Relaxed structures: CaTiN2

In CaTiN2, every Ti atom was replaced by Zr, Hf or Ta. Each began in the structure of CaTiN2, and the atoms and the lattice relaxed within its symmetry.

CaTiN2 (I41/amd), unstable to distortion according to a learned potential, relaxed in r2SCAN:
{"group": "I4_1/amd", "origin": 2, "cell": {"a": 4.557, "c": 9.001}, "sites": [["Ca", "4b", 0, 0.25, 0.375], ["N", "8e", 0, 0.25, 0.0993], ["Ti", "4a", 0, 0.25, 0.875]]}

CaTiN2 (I41/amd), unstable to distortion according to a learned potential, relaxed in HSE12s:
{"group": "I4_1/amd", "origin": 2, "cell": {"a": 4.541, "c": 8.929}, "sites": [["Ca", "4b", 0, 0.25, 0.375], ["N", "8e", 0, 0.25, 0.0975], ["Ti", "4a", 0, 0.25, 0.875]]}

CaZrN2 (I41/amd), unstable to distortion according to a learned potential, relaxed in r2SCAN:
{"group": "I4_1/amd", "origin": 2, "cell": {"a": 4.691, "c": 9.568}, "sites": [["Ca", "4b", 0, 0.25, 0.375], ["N", "8e", 0, 0.25, 0.1053], ["Zr", "4a", 0, 0.25, 0.875]]}

CaZrN2 (I41/amd), unstable to distortion according to a learned potential, relaxed in HSE06:
{"group": "I4_1/amd", "origin": 2, "cell": {"a": 4.678, "c": 9.548}, "sites": [["Ca", "4b", 0, 0.25, 0.375], ["N", "8e", 0, 0.25, 0.1044], ["Zr", "4a", 0, 0.25, 0.875]]}

CaZrN2 (I41/amd), unstable to distortion according to a learned potential, relaxed in HSE12s:
{"group": "I4_1/amd", "origin": 2, "cell": {"a": 4.67, "c": 9.531}, "sites": [["Ca", "4b", 0, 0.25, 0.375], ["N", "8e", 0, 0.25, 0.1041], ["Zr", "4a", 0, 0.25, 0.875]]}

CaHfN2 (I41/amd), unstable to distortion according to a learned potential, relaxed in HSE06:
{"group": "I4_1/amd", "origin": 2, "cell": {"a": 4.652, "c": 9.518}, "sites": [["Ca", "4b", 0, 0.25, 0.375], ["Hf", "4a", 0, 0.25, 0.875], ["N", "8e", 0, 0.25, 0.1039]]}

CaHfN2 (I41/amd), unstable to distortion according to a learned potential, relaxed in HSE12s:
{"group": "I4_1/amd", "origin": 2, "cell": {"a": 4.646, "c": 9.504}, "sites": [["Ca", "4b", 0, 0.25, 0.375], ["Hf", "4a", 0, 0.25, 0.875], ["N", "8e", 0, 0.25, 0.1037]]}

CaTaN2 (I41/amd), unstable to distortion according to a learned potential, relaxed in PBEsol:
{"group": "I4_1/amd", "origin": 2, "cell": {"a": 4.517, "c": 9.129}, "sites": [["Ca", "4b", 0, 0.25, 0.375], ["N", "8e", 0, 0.25, 0.108], ["Ta", "4a", 0, 0.25, 0.875]]}

CaTaN2 (I41/amd), unstable to distortion according to a learned potential, relaxed in HSE06:
{"group": "I4_1/amd", "origin": 2, "cell": {"a": 4.542, "c": 9.155}, "sites": [["Ca", "4b", 0, 0.25, 0.375], ["N", "8e", 0, 0.25, 0.1058], ["Ta", "4a", 0, 0.25, 0.875]]}

CaTaN2 (I41/amd), unstable to distortion according to a learned potential, relaxed in HSE12s:
{"group": "I4_1/amd", "origin": 2, "cell": {"a": 4.536, "c": 9.137}, "sites": [["Ca", "4b", 0, 0.25, 0.375], ["N", "8e", 0, 0.25, 0.1051], ["Ta", "4a", 0, 0.25, 0.875]]}

CaHfN2 (I41/amd), held on the lattice of CaTiN2, relaxed in r2SCAN:
{"group": "I4_1/amd", "origin": 2, "cell": {"a": 4.557, "c": 9.001}, "sites": [["Ca", "4b", 0, 0.25, 0.375], ["Hf", "4a", 0, 0.25, 0.875], ["N", "8e", 0, 0.25, 0.1098]]}

CaHfN2 (I41/amd), held on the lattice of CaTiN2, relaxed in PBEsol:
{"group": "I4_1/amd", "origin": 2, "cell": {"a": 4.514, "c": 8.958}, "sites": [["Ca", "4b", 0, 0.25, 0.375], ["Hf", "4a", 0, 0.25, 0.875], ["N", "8e", 0, 0.25, 0.1108]]}

CaHfN2 (I41/amd), held on the lattice of CaTiN2, relaxed in HSE06:
{"group": "I4_1/amd", "origin": 2, "cell": {"a": 4.549, "c": 8.958}, "sites": [["Ca", "4b", 0, 0.25, 0.375], ["Hf", "4a", 0, 0.25, 0.875], ["N", "8e", 0, 0.25, 0.11]]}

CaHfN2 (I41/amd), held on the lattice of CaTiN2, relaxed in HSE12s:
{"group": "I4_1/amd", "origin": 2, "cell": {"a": 4.541, "c": 8.928}, "sites": [["Ca", "4b", 0, 0.25, 0.375], ["Hf", "4a", 0, 0.25, 0.875], ["N", "8e", 0, 0.25, 0.1099]]}
